Relaxed structures from a DFT study of La on Li's site in LiNbO3 (R3c)

They can include metastable forms and reference structures, such as a clean host or a free molecule. Learned potentials proposed many of the starting structures, and made any amorphous part.

A periodic cell (LaLi15Nb16O48, charge +3, net moment 1 μB), relaxed in HSE06:
80
Lattice="-5.1376 -8.8986 0 -10.2753 0 0 -5.1376 -2.9662 -9.2559" pbc="T T T"
Li -12.827 -7.369 -9.242
Li -7.804 -7.419 -9.201
Li -10.235 -2.988 -9.213
Nb -17.862 -10.337 -8.521
Nb -12.904 -10.271 -8.518
Nb -15.456 -6.035 -8.465
Nb -10.279 -5.922 -8.469
O -9.293 -10.644 -7.752
O -14.839 -4.416 -7.722
O -6.682 -2.724 -7.744
O -14.511 -10.58 -7.647
O -17.31 -8.812 -7.619
O -12.205 -8.834 -7.603
O -14.421 -7.319 -7.626
O -9.271 -7.241 -7.612
O -11.933 -6.148 -7.624
O -6.787 -6.136 -7.566
O -9.632 -4.4 -7.617
O -11.809 -2.777 -7.628
Li -10.24 -8.929 -7.06
Li -12.857 -4.429 -7.018
Li -7.7 -4.395 -7.004
Li -15.412 -8.922 -6.898
Nb -5.132 -2.976 -6.27
Nb -12.846 -7.403 -6.195
Nb -7.71 -7.41 -6.173
Nb -10.275 -2.954 -6.204
O -10.888 -10.307 -5.407
O -6.175 -4.233 -5.388
O -13.794 -3.208 -5.404
O -16.037 -10.339 -5.3
O -8.679 -8.765 -5.34
O -13.83 -8.722 -5.291
O -16.361 -7.617 -5.26
O -11.197 -7.602 -5.304
O -13.526 -5.899 -5.342
O -8.366 -5.882 -5.299
O -11.291 -4.284 -5.345
O -8.64 -3.143 -5.326
Li -10.286 -5.9 -4.755
Li -12.807 -10.381 -4.693
Li -5.18 -5.868 -4.669
Li -12.839 -1.548 -4.716
Nb -10.308 -8.934 -4.029
Nb -12.814 -4.478 -3.967
Nb -7.735 -4.452 -3.956
Nb -15.392 -8.886 -3.915
O -11.86 -9.143 -3.086
O -6.7 -5.701 -3.079
O -4.229 -4.655 -3.065
O -12.267 -2.933 -3.114
O -7.046 -2.904 -3.053
O -4.147 -1.345 -3.055
O -9.566 -7.406 -3.034
O -11.838 -5.773 -3.046
O -9.368 -4.606 -3.002
O -6.668 -9.159 -2.864
O -14.822 -7.43 -2.87
O -9.277 -1.236 -2.88
Li -7.588 -7.419 -2.362
Li -5.15 -2.987 -2.391
Li -10.303 -2.903 -2.445
Li -12.84 -7.451 -2.332
Nb -10.173 -6.074 -1.79
Nb -2.759 -1.583 -1.677
Nb -5.115 -5.735 -1.642
Nb -7.555 -1.597 -1.63
O -13.159 -8.806 -0.778
O -6.314 -7 -0.771
O -11.305 -2.124 -0.796
O -8.223 -8.945 -0.688
O -11.234 -7.127 -0.692
O -13.867 -6.159 -0.663
O -8.689 -6.101 -0.684
O -5.823 -4.316 -0.708
O -3.63 -2.882 -0.706
O -5.971 -1.69 -0.69
O -11.012 -4.499 -0.615
O -8.688 -2.695 -0.65
La -15.422 -8.939 -0.545

A periodic cell (LaLi15Nb16O48, charge +2), relaxed in HSE06:
80
Lattice="-5.1376 -8.8986 0 -10.2753 0 0 -5.1376 -2.9662 -9.2559" pbc="T T T"
Li -12.828 -7.374 -9.238
Li -7.742 -7.419 -9.243
Li -10.246 -2.993 -9.245
Nb -17.838 -10.356 -8.526
Nb -12.925 -10.27 -8.524
Nb -15.461 -6.065 -8.522
Nb -10.272 -5.93 -8.474
O -9.276 -10.657 -7.758
O -14.855 -4.438 -7.754
O -6.687 -2.713 -7.754
O -14.519 -10.571 -7.626
O -17.296 -8.836 -7.622
O -12.213 -8.83 -7.611
O -14.415 -7.297 -7.621
O -9.274 -7.26 -7.625
O -6.797 -6.169 -7.615
O -11.926 -6.142 -7.63
O -9.622 -4.405 -7.624
O -11.809 -2.802 -7.615
Li -10.247 -8.944 -7.02
Li -12.887 -4.446 -7.018
Li -7.677 -4.411 -7.019
Li -15.406 -8.902 -6.885
Nb -5.135 -2.965 -6.271
Nb -12.842 -7.409 -6.192
Nb -7.707 -7.415 -6.192
Nb -10.272 -2.964 -6.194
O -10.867 -10.321 -5.421
O -6.173 -4.252 -5.417
O -13.781 -3.221 -5.412
O -16.047 -10.354 -5.29
O -8.683 -8.756 -5.343
O -13.837 -8.724 -5.293
O -16.357 -7.621 -5.281
O -11.198 -7.604 -5.312
O -13.518 -5.901 -5.34
O -8.361 -5.889 -5.322
O -11.268 -4.299 -5.323
O -8.628 -3.141 -5.334
Li -12.768 -10.37 -4.697
Li -10.271 -5.93 -4.654
Li -5.179 -5.871 -4.689
Li -12.866 -1.547 -4.688
Nb -10.267 -8.864 -3.963
Nb -12.81 -4.468 -3.963
Nb -7.734 -4.461 -3.963
Nb -15.406 -8.895 -3.907
O -11.877 -9.161 -3.102
O -6.679 -5.709 -3.096
O -4.228 -4.649 -3.066
O -12.264 -2.931 -3.096
O -7.035 -2.915 -3.066
O -4.141 -1.343 -3.064
O -9.618 -7.386 -3.027
O -11.859 -5.772 -3.027
O -9.342 -4.643 -3.031
O -6.701 -9.12 -2.884
O -14.812 -7.439 -2.877
O -9.305 -1.251 -2.878
Li -5.132 -2.968 -2.392
Li -12.811 -7.471 -2.339
Li -7.666 -7.374 -2.341
Li -10.332 -2.959 -2.335
Nb -7.553 -1.599 -1.654
Nb -10.27 -5.93 -1.632
Nb -5.111 -5.74 -1.649
Nb -2.745 -1.554 -1.65
O -13.155 -8.836 -0.779
O -6.316 -6.984 -0.776
O -11.353 -1.977 -0.765
O -8.282 -8.907 -0.69
O -11.225 -7.222 -0.687
O -13.853 -6.171 -0.678
O -8.682 -6.105 -0.677
O -10.916 -4.461 -0.689
O -5.817 -4.322 -0.713
O -3.63 -2.877 -0.715
O -8.697 -2.712 -0.686
O -5.974 -1.706 -0.705
La -15.405 -8.897 -0.528

A periodic cell (LaLi15Nb16O48, charge +1, net moment 1 μB), relaxed in HSE06:
80
Lattice="-5.1376 -8.8986 0 -10.2753 0 0 -5.1376 -2.9662 -9.2559" pbc="T T T"
Li -12.803 -7.397 -9.253
Li -7.74 -7.404 -9.253
Li -10.245 -3.005 -9.246
Nb -17.847 -10.345 -8.526
Nb -12.925 -10.296 -8.548
Nb -15.451 -6.055 -8.525
Nb -10.266 -5.971 -8.519
O -9.289 -10.647 -7.768
O -14.845 -4.43 -7.766
O -6.685 -2.733 -7.75
O -14.535 -10.56 -7.62
O -12.248 -8.854 -7.565
O -17.287 -8.84 -7.612
O -14.421 -7.293 -7.619
O -9.265 -7.276 -7.626
O -6.787 -6.169 -7.61
O -11.921 -6.131 -7.626
O -9.646 -4.419 -7.613
O -11.827 -2.799 -7.617
Li -10.263 -8.95 -7.031
Li -12.877 -4.446 -7.023
Li -7.689 -4.422 -7.04
Li -15.399 -8.903 -6.885
Nb -5.142 -2.967 -6.278
Nb -12.817 -7.405 -6.219
Nb -7.709 -7.417 -6.189
Nb -10.244 -2.966 -6.236
O -10.869 -10.323 -5.424
O -6.166 -4.259 -5.415
O -13.785 -3.209 -5.427
O -16.039 -10.349 -5.279
O -8.671 -8.766 -5.336
O -16.364 -7.614 -5.268
O -11.174 -7.6 -5.317
O -13.521 -5.884 -5.342
O -8.366 -5.89 -5.322
O -11.273 -4.271 -5.304
O -8.616 -3.136 -5.337
O -13.819 -8.662 -5.225
Li -12.766 -10.355 -4.706
Li -10.276 -5.913 -4.667
Li -5.166 -5.878 -4.695
Li -12.855 -1.566 -4.696
Nb -10.266 -8.861 -3.963
Nb -12.808 -4.483 -3.996
Nb -7.732 -4.455 -3.961
Nb -15.401 -8.938 -3.944
O -11.879 -9.157 -3.104
O -6.693 -5.713 -3.093
O -4.229 -4.631 -3.07
O -12.284 -2.93 -3.087
O -7.028 -2.918 -3.063
O -4.157 -1.341 -3.06
O -9.613 -7.39 -3.021
O -11.859 -5.781 -3.03
O -9.342 -4.641 -3.032
O -9.298 -1.265 -2.87
O -6.713 -9.117 -2.814
O -14.852 -7.435 -2.805
Li -12.831 -7.478 -2.36
Li -10.352 -2.962 -2.359
Li -5.124 -2.983 -2.365
Li -7.66 -7.371 -2.331
Nb -5.071 -5.778 -1.698
Nb -7.56 -1.6 -1.655
Nb -2.72 -1.532 -1.686
Nb -10.285 -5.931 -1.631
O -13.173 -8.843 -0.777
O -11.337 -1.977 -0.758
O -8.303 -8.901 -0.668
O -11.227 -7.236 -0.688
O -6.332 -6.943 -0.709
O -13.825 -6.162 -0.671
O -8.7 -6.095 -0.674
O -10.931 -4.464 -0.686
O -5.794 -4.322 -0.703
O -3.613 -2.844 -0.694
O -8.683 -2.733 -0.685
O -5.98 -1.696 -0.713
La -15.427 -8.875 -0.577

A periodic cell (LaLi15Nb16O48, charge +1, net moment 1 μB), relaxed in HSE06:
80
Lattice="-5.1376 -8.8986 0 -10.2753 0 0 -5.1376 -2.9662 -9.2559" pbc="T T T"
Li -12.807 -7.385 -9.243
Li -7.745 -7.423 -9.244
Li -10.226 -2.986 -9.226
Nb -12.891 -10.253 -8.587
Nb -17.844 -10.359 -8.526
Nb -15.452 -6.072 -8.525
Nb -10.272 -5.946 -8.481
O -14.835 -4.46 -7.755
O -9.279 -10.642 -7.748
O -6.657 -2.762 -7.657
O -14.555 -10.645 -7.627
O -17.29 -8.842 -7.617
O -12.169 -8.835 -7.59
O -14.414 -7.315 -7.627
O -9.267 -7.273 -7.627
O -6.79 -6.169 -7.61
O -11.93 -6.148 -7.64
O -9.623 -4.44 -7.614
O -11.835 -2.813 -7.621
Li -10.248 -8.943 -7.009
Li -12.881 -4.445 -7.003
Li -7.672 -4.397 -7.015
Li -15.38 -8.945 -6.918
Nb -5.189 -2.966 -6.28
Nb -12.829 -7.434 -6.206
Nb -7.702 -7.413 -6.191
Nb -10.233 -2.909 -6.24
O -10.863 -10.32 -5.389
O -13.514 -5.924 -5.353
O -6.167 -4.275 -5.38
O -13.785 -3.232 -5.428
O -16.057 -10.336 -5.274
O -8.679 -8.754 -5.336
O -13.83 -8.736 -5.292
O -16.357 -7.613 -5.276
O -11.189 -7.603 -5.303
O -8.365 -5.893 -5.32
O -11.278 -4.286 -5.349
O -8.625 -3.141 -5.318
Li -12.765 -10.371 -4.69
Li -10.285 -5.904 -4.664
Li -5.164 -5.871 -4.684
Li -12.878 -1.563 -4.71
Nb -10.269 -8.858 -3.955
Nb -7.734 -4.458 -3.959
Nb -12.787 -4.444 -4.03
Nb -15.41 -8.909 -3.91
O -11.878 -9.152 -3.088
O -11.86 -5.762 -3.052
O -6.681 -5.711 -3.106
O -4.221 -4.642 -3.092
O -12.267 -2.919 -3.101
O -7.04 -2.911 -3.056
O -4.143 -1.337 -3.055
O -9.611 -7.385 -3.019
O -9.348 -4.644 -3.031
O -6.7 -9.107 -2.871
O -14.807 -7.436 -2.885
O -9.305 -1.259 -2.881
Li -7.666 -7.357 -2.351
Li -5.131 -2.972 -2.394
Li -12.82 -7.458 -2.34
Li -10.339 -2.961 -2.341
Nb -5.083 -5.734 -1.688
Nb -2.732 -1.56 -1.661
Nb -10.295 -5.924 -1.64
Nb -7.566 -1.594 -1.64
O -13.198 -8.843 -0.772
O -6.338 -6.927 -0.817
O -11.336 -1.971 -0.764
O -8.263 -8.91 -0.691
O -11.244 -7.237 -0.704
O -13.84 -6.169 -0.68
O -8.736 -6.067 -0.658
O -10.947 -4.452 -0.694
O -5.798 -4.312 -0.728
O -3.62 -2.871 -0.71
O -8.691 -2.737 -0.689
O -5.983 -1.692 -0.698
La -15.455 -8.864 -0.487

A periodic cell (LaLi15Nb16O48, charge +3, net moment 1 μB), relaxed in DD-RSH-CAM:
80
Lattice="-5.1376 -8.8986 0 -10.2753 0 0 -5.1376 -2.9662 -9.2559" pbc="T T T"
Li -12.833 -7.366 -9.246
Li -7.824 -7.422 -9.198
Li -10.239 -3.012 -9.201
Nb -17.86 -10.332 -8.524
Nb -12.912 -10.272 -8.523
Nb -15.453 -6.008 -8.465
Nb -10.28 -5.922 -8.474
O -9.273 -10.659 -7.751
O -14.855 -4.404 -7.713
O -6.667 -2.693 -7.745
O -14.499 -10.598 -7.641
O -17.323 -8.812 -7.628
O -12.236 -8.833 -7.611
O -14.423 -7.281 -7.633
O -9.259 -7.223 -7.619
O -11.915 -6.159 -7.62
O -6.765 -6.142 -7.564
O -9.652 -4.403 -7.619
O -11.799 -2.753 -7.627
Li -10.242 -8.921 -7.073
Li -12.842 -4.426 -7.008
Li -7.707 -4.392 -7.001
Li -15.41 -8.912 -6.909
Nb -5.129 -2.977 -6.269
Nb -12.843 -7.403 -6.195
Nb -7.708 -7.409 -6.175
Nb -10.276 -2.952 -6.203
O -10.867 -10.308 -5.396
O -6.18 -4.208 -5.388
O -13.807 -3.218 -5.395
O -16.018 -10.344 -5.296
O -13.842 -8.703 -5.295
O -8.686 -8.741 -5.344
O -16.375 -7.63 -5.26
O -11.214 -7.624 -5.303
O -13.5 -5.898 -5.34
O -8.35 -5.886 -5.294
O -11.296 -4.264 -5.341
O -8.654 -3.166 -5.322
Li -10.292 -5.908 -4.788
Li -12.818 -10.383 -4.697
Li -5.179 -5.864 -4.673
Li -12.834 -1.547 -4.715
Nb -10.304 -8.963 -4.028
Nb -12.812 -4.48 -3.961
Nb -15.392 -8.881 -3.917
Nb -7.747 -4.452 -3.945
O -11.847 -9.162 -3.083
O -6.69 -5.684 -3.084
O -4.213 -4.67 -3.054
O -12.274 -2.942 -3.107
O -9.588 -7.419 -3.034
O -11.825 -5.753 -3.042
O -9.351 -4.626 -2.98
O -7.068 -2.911 -3.043
O -4.129 -1.329 -3.046
O -6.657 -9.168 -2.869
O -14.84 -7.433 -2.874
O -9.268 -1.216 -2.888
Li -10.292 -2.876 -2.461
Li -7.575 -7.429 -2.37
Li -5.146 -2.983 -2.394
Li -12.848 -7.459 -2.327
Nb -10.177 -6.11 -1.8
Nb -2.731 -1.59 -1.664
Nb -5.122 -5.738 -1.647
Nb -7.56 -1.591 -1.631
O -13.159 -8.818 -0.777
O -6.326 -6.992 -0.78
O -11.296 -2.093 -0.787
O -8.199 -8.954 -0.69
O -11.25 -7.134 -0.705
O -13.89 -6.182 -0.67
O -8.714 -6.129 -0.681
O -5.801 -4.324 -0.705
O -3.631 -2.86 -0.703
O -8.702 -2.675 -0.662
O -5.989 -1.712 -0.691
O -11.016 -4.526 -0.598
La -15.42 -8.919 -0.543

A periodic cell (LaLi15Nb16O48, charge +2), relaxed in DD-RSH-CAM:
80
Lattice="-5.1376 -8.8986 0 -10.2753 0 0 -5.1376 -2.9662 -9.2559" pbc="T T T"
Li -10.25 -2.995 -9.252
Li -12.824 -7.377 -9.245
Li -7.742 -7.414 -9.25
Nb -17.842 -10.357 -8.528
Nb -12.923 -10.273 -8.525
Nb -15.46 -6.062 -8.524
Nb -10.272 -5.931 -8.475
O -9.264 -10.674 -7.757
O -14.876 -4.44 -7.753
O -6.677 -2.695 -7.753
O -14.502 -10.586 -7.625
O -17.319 -8.843 -7.621
O -12.237 -8.835 -7.61
O -14.41 -7.274 -7.621
O -9.266 -7.239 -7.623
O -11.911 -6.159 -7.628
O -6.781 -6.187 -7.614
O -9.645 -4.409 -7.622
O -11.802 -2.779 -7.614
Li -10.249 -8.941 -7.024
Li -12.884 -4.445 -7.022
Li -7.679 -4.414 -7.024
Li -15.406 -8.902 -6.897
Nb -5.135 -2.965 -6.27
Nb -12.841 -7.41 -6.192
Nb -7.707 -7.414 -6.192
Nb -10.272 -2.965 -6.194
O -10.847 -10.326 -5.418
O -6.179 -4.232 -5.414
O -13.796 -3.237 -5.409
O -16.026 -10.358 -5.29
O -13.844 -8.704 -5.292
O -8.692 -8.734 -5.338
O -16.37 -7.637 -5.281
O -11.213 -7.621 -5.308
O -13.494 -5.904 -5.335
O -8.339 -5.895 -5.317
O -11.275 -4.277 -5.319
O -8.643 -3.16 -5.33
Li -12.766 -10.371 -4.705
Li -10.271 -5.93 -4.663
Li -5.179 -5.869 -4.697
Li -12.867 -1.548 -4.696
Nb -10.267 -8.865 -3.96
Nb -12.812 -4.468 -3.96
Nb -7.733 -4.46 -3.96
Nb -15.407 -8.895 -3.908
O -11.864 -9.177 -3.1
O -6.671 -5.689 -3.094
O -4.215 -4.666 -3.058
O -12.285 -2.934 -3.095
O -7.058 -2.918 -3.057
O -4.132 -1.322 -3.056
O -9.643 -7.39 -3.023
O -11.85 -5.749 -3.024
O -9.326 -4.663 -3.027
O -6.688 -9.133 -2.886
O -14.831 -7.443 -2.88
O -9.3 -1.232 -2.88
Li -5.133 -2.967 -2.398
Li -12.813 -7.472 -2.344
Li -7.664 -7.375 -2.346
Li -10.331 -2.956 -2.34
Nb -7.556 -1.592 -1.652
Nb -10.27 -5.93 -1.629
Nb -5.115 -5.747 -1.648
Nb -2.738 -1.554 -1.649
O -13.155 -8.837 -0.78
O -6.316 -6.982 -0.777
O -11.353 -1.978 -0.767
O -8.261 -8.915 -0.69
O -11.241 -7.2 -0.687
O -13.869 -6.186 -0.679
O -8.694 -6.13 -0.677
O -10.889 -4.458 -0.688
O -5.793 -4.33 -0.709
O -3.635 -2.853 -0.711
O -8.701 -2.69 -0.686
O -5.993 -1.722 -0.702
La -15.405 -8.895 -0.525

A periodic cell (LaLi15Nb16O48, charge +1, net moment 1 μB), relaxed in DD-RSH-CAM:
80
Lattice="-5.1376 -8.8986 0 -10.2753 0 0 -5.1376 -2.9662 -9.2559" pbc="T T T"
Li -10.25 -3.014 -9.246
Nb -17.851 -10.349 -8.529
Nb -12.919 -10.285 -8.535
Nb -15.456 -6.046 -8.529
Nb -10.255 -5.963 -8.524
O -9.274 -10.666 -7.762
O -14.872 -4.431 -7.759
O -6.68 -2.702 -7.744
O -14.513 -10.582 -7.622
O -17.312 -8.851 -7.605
O -12.256 -8.835 -7.59
O -14.416 -7.265 -7.617
O -9.252 -7.248 -7.619
O -11.897 -6.153 -7.647
O -6.775 -6.193 -7.606
O -9.652 -4.418 -7.638
O -11.815 -2.788 -7.624
Li -10.256 -8.94 -7.028
Li -12.868 -4.458 -7.027
Li -7.693 -4.426 -7.037
Li -15.399 -8.908 -6.908
Nb -5.138 -2.966 -6.276
Nb -12.823 -7.404 -6.213
Nb -7.709 -7.419 -6.191
Nb -10.261 -2.978 -6.234
O -10.854 -10.328 -5.422
O -6.171 -4.238 -5.411
O -13.796 -3.22 -5.417
O -16.031 -10.38 -5.327
O -13.794 -8.66 -5.267
O -8.684 -8.743 -5.33
O -16.372 -7.636 -5.268
O -11.185 -7.618 -5.323
O -13.494 -5.883 -5.346
O -8.338 -5.896 -5.319
O -11.283 -4.287 -5.322
O -8.642 -3.168 -5.337
Li -12.763 -10.366 -4.706
Li -10.268 -5.923 -4.678
Li -5.165 -5.88 -4.703
Li -12.856 -1.565 -4.698
Nb -15.404 -8.947 -3.957
Nb -10.272 -8.861 -3.963
Nb -12.799 -4.471 -3.985
Nb -7.732 -4.457 -3.957
O -11.871 -9.169 -3.105
O -6.692 -5.687 -3.083
O -4.215 -4.651 -3.066
O -12.292 -2.935 -3.101
O -7.052 -2.919 -3.056
O -9.642 -7.392 -3.021
O -11.853 -5.754 -3.028
O -9.332 -4.66 -3.032
O -4.161 -1.324 -3.047
O -9.29 -1.247 -2.879
O -6.742 -9.145 -2.774
O -14.878 -7.409 -2.75
Li -12.845 -7.481 -2.35
Li -5.122 -2.988 -2.36
Li -7.651 -7.378 -2.325
Li -10.352 -2.947 -2.347
Nb -5.059 -5.786 -1.693
Nb -7.565 -1.595 -1.656
Nb -2.723 -1.496 -1.678
Nb -10.279 -5.931 -1.631
O -13.164 -8.839 -0.777
O -11.245 -7.204 -0.688
O -6.326 -6.946 -0.705
O -13.833 -6.163 -0.652
O -8.708 -6.126 -0.675
O -10.893 -4.461 -0.686
O -5.771 -4.329 -0.714
O -3.624 -2.829 -0.705
O -8.693 -2.703 -0.686
O -11.356 -1.986 -0.747
O -6.002 -1.71 -0.711
La -15.429 -8.887 -0.578
O -8.294 -8.895 -0.647
Li -7.651 -4.423 -0.017
Li -2.603 -4.418 0.001

A periodic cell (LaLi15Nb16O48, charge +1, net moment 1 μB), relaxed in DD-RSH-CAM:
80
Lattice="-5.1376 -8.8986 0 -10.2753 0 0 -5.1376 -2.9662 -9.2559" pbc="T T T"
Li -12.803 -7.384 -9.251
Li -7.746 -7.42 -9.249
Li -10.228 -2.985 -9.223
Nb -12.886 -10.248 -8.59
Nb -17.847 -10.359 -8.522
Nb -15.446 -6.07 -8.523
Nb -10.271 -5.941 -8.476
O -9.271 -10.659 -7.752
O -14.851 -4.465 -7.754
O -14.555 -10.673 -7.616
O -17.313 -8.85 -7.616
O -12.177 -8.832 -7.596
O -14.407 -7.298 -7.629
O -9.261 -7.252 -7.628
O -11.915 -6.164 -7.639
O -6.774 -6.19 -7.612
O -9.64 -4.444 -7.612
O -11.832 -2.794 -7.618
O -6.634 -2.763 -7.642
Li -10.248 -8.94 -7.01
Li -12.879 -4.443 -6.999
Li -7.669 -4.397 -7.016
Li -15.379 -8.947 -6.934
Nb -5.201 -2.966 -6.274
Nb -12.832 -7.438 -6.205
Nb -7.7 -7.415 -6.19
Nb -10.226 -2.903 -6.238
O -10.845 -10.328 -5.377
O -13.488 -5.926 -5.353
O -6.171 -4.258 -5.369
O -13.797 -3.25 -5.423
O -16.035 -10.341 -5.275
O -13.838 -8.723 -5.295
O -8.689 -8.732 -5.333
O -16.368 -7.631 -5.273
O -11.205 -7.622 -5.299
O -8.344 -5.898 -5.317
O -11.287 -4.268 -5.346
O -8.64 -3.16 -5.314
Li -12.765 -10.372 -4.692
Li -10.287 -5.902 -4.674
Li -5.161 -5.867 -4.691
Li -12.88 -1.566 -4.722
Nb -10.267 -8.86 -3.952
Nb -7.735 -4.453 -3.959
Nb -12.79 -4.442 -4.032
Nb -15.407 -8.901 -3.9
O -11.864 -9.165 -3.082
O -11.852 -5.735 -3.054
O -6.678 -5.69 -3.106
O -4.21 -4.663 -3.082
O -12.285 -2.921 -3.104
O -9.635 -7.391 -3.015
O -9.333 -4.662 -3.029
O -7.065 -2.913 -3.044
O -4.133 -1.317 -3.044
O -6.685 -9.121 -2.877
O -14.818 -7.436 -2.893
O -9.3 -1.239 -2.883
Li -7.659 -7.358 -2.36
Li -5.133 -2.97 -2.407
Li -12.822 -7.456 -2.34
Li -10.338 -2.956 -2.343
Nb -5.089 -5.73 -1.691
Nb -2.728 -1.564 -1.662
Nb -10.299 -5.921 -1.642
Nb -7.571 -1.584 -1.643
O -13.204 -8.843 -0.769
O -6.322 -6.94 -0.837
O -11.34 -1.973 -0.769
O -8.237 -8.922 -0.696
O -11.268 -7.212 -0.704
O -13.866 -6.182 -0.686
O -8.747 -6.086 -0.667
O -10.924 -4.445 -0.694
O -5.775 -4.315 -0.731
O -3.626 -2.85 -0.71
O -8.693 -2.713 -0.692
O -6.004 -1.706 -0.693
La -15.465 -8.87 -0.469
